Sr8N4Se (F-43m)

This crystal was built from Ca8N4Se (F-43m) by replacing Ca by Sr.

How was it computed?
HSE06: hybrid DFT (our DFT code), gave the structure
r2SCAN: meta-GGA DFT (our DFT code), relaxed for itself
PET-OMat-S: machine-learned potential, relaxed for itself
OFR2: meta-GGA DFT (VASP), at the HSE06 geometry

Computing times, on virtual CPUs of a shared Intel Xeon server
Method | k-points | One run
HSE06 (our DFT code) | 4×4×4 | 2.5 min on 4 CPUs
HSE06 (VASP) | 2×2×2 | not given
r2SCAN (our DFT code) | 4×4×4 | 1.8 min on 1 CPU
OFR2 (VASP) | 4×4×4 | not given
r2SCAN+D3(BJ)-ATM (our DFT code) | 4×4×4 | 97 s on 1 CPU
DD-RSH-CAM (our DFT code) | 2×2×2 | 2.1 min on 1 CPU
PET-OMat-S | n/a | 1 s on 1 CPU
One run is the wall time to compute the 13-atom cell from scratch, at fixed geometry with those k-points, plus any analysis of its bands, orbitals and charges, which differs between methods. One run of DD-RSH-CAM (our DFT code) leaves out the run for its permittivity. Semilocal runs correct the energies, forces and stresses of HSE06 (VASP) for a coarse k-mesh, and a single run's time leaves them out.

OFR2 is an orbital-free form of r2SCAN, made for metals, which takes the density's Laplacian in place of the kinetic energy density. OFR2 typically makes a semiconductor's gap 1.0 eV too narrow.

Where are the atoms?
data_Sr8N4Se
_symmetry_space_group_name_H-M 'F-43m'
_symmetry_Int_Tables_number 216
_cell_length_a 11.371
_cell_length_b 11.371
_cell_length_c 11.371
_cell_angle_alpha 90
_cell_angle_beta 90
_cell_angle_gamma 90
loop_
_atom_site_label
_atom_site_fract_x
_atom_site_fract_y
_atom_site_fract_z
N1 0.1236 0.1236 0.3764
Sr1 0.1457 0.1457 0.1457
Sr2 0.1079 0.1079 0.6079
Se1 0 0 0

What is known of its stability?
At 0 K, PBEsol in our DFT code finds no imaginary vibration at the zone centre.

What does the calculation predict?
Property | Method and value
Band gap (eV) | HSE06 gives 1.04, r2SCAN gives 0.81, OFR2 gives 0.66
Formation energy (eV/atom) | HSE06 gives −0.697, r2SCAN gives −0.865, PET-OMat-S gives −0.731
Volume per atom (Å³) | HSE06 gives 28.28, r2SCAN gives 28.41, PET-OMat-S gives 29.18
Bulk modulus (GPa) | PET-OMat-S gives 23
Harmonic-mean hole mass (m_e) | r2SCAN gives 0.84
Shear modulus (GPa) | PET-OMat-S gives 28

In HSE06 the gap is direct; the valence edge is mainly N p and Sr p; the conduction edge is mainly Sr d and Sr p. PBEsol in our DFT code disagrees on the shear modulus, giving 7 GPa.